Cubic Ag2YAuCl6 from first principles

This crystal was built from K2YAuCl6 (Fm-3m) by replacing K by Ag.

How was it computed?
The geometry is from PBE (Quantum ESPRESSO, 50 Ry cutoff) under symmetry constraints. Values from the machine-learned potential SevenNet-0 follow a separate relaxation.

Computing times, on virtual CPUs of a shared server
Method | k-points | One run
PBE (Quantum ESPRESSO) | 5×5×5 | 2.1 min on 4 CPUs
MS2 (VASP) | 5×5×5 | not given
SevenNet-0 | n/a | under 1 s on 1 CPU
One run is the wall time to compute the 10-atom cell from scratch, at fixed geometry with those k-points, plus any analysis of its bands, orbitals and charges, which differs between methods.

A machine-learned potential finds that this structure, once disturbed, distorts and gains at least 339 meV per atom. The density of states is a broadened average over interpolated bands, and can be 20% or more from the value at the Fermi level itself. The orbitals' densities at the program's own Fermi level add up to more than the PBE density of states. Two such values in three are over 10% too low, and some by half.

Where are the atoms?
The crystal is cubic (Fm-3m). Its primitive cell in POSCAR format:
Ag2YAuCl6
1.0
0 5.2691 5.2691
5.2691 0 5.2691
5.2691 5.2691 0
Cl Ag Y Au
6 2 1 1
Direct
0.7526 0.2474 0.2474
0.2474 0.2474 0.7526
0.2474 0.7526 0.7526
0.2474 0.7526 0.2474
0.7526 0.2474 0.7526
0.7526 0.7526 0.2474
0.75 0.75 0.75
0.25 0.25 0.25
0 0 0
0.5 0.5 0.5

What does the calculation predict?
Method | Formation energy (eV/atom) | Volume per atom (Å³) | Density of states at E_F (states/eV per atom)
PBE | −0.784 | 29.26 | 0.17
SevenNet-0 | −0.843 | 29.18 | n/a

It has no band gap in PBE, and the states at the Fermi level are mainly Au d and Cl p.

What is known of its stability?
At 0 K, SevenNet-0 finds it unstable, with imaginary vibration at the zone centre (down to 103i cm⁻¹).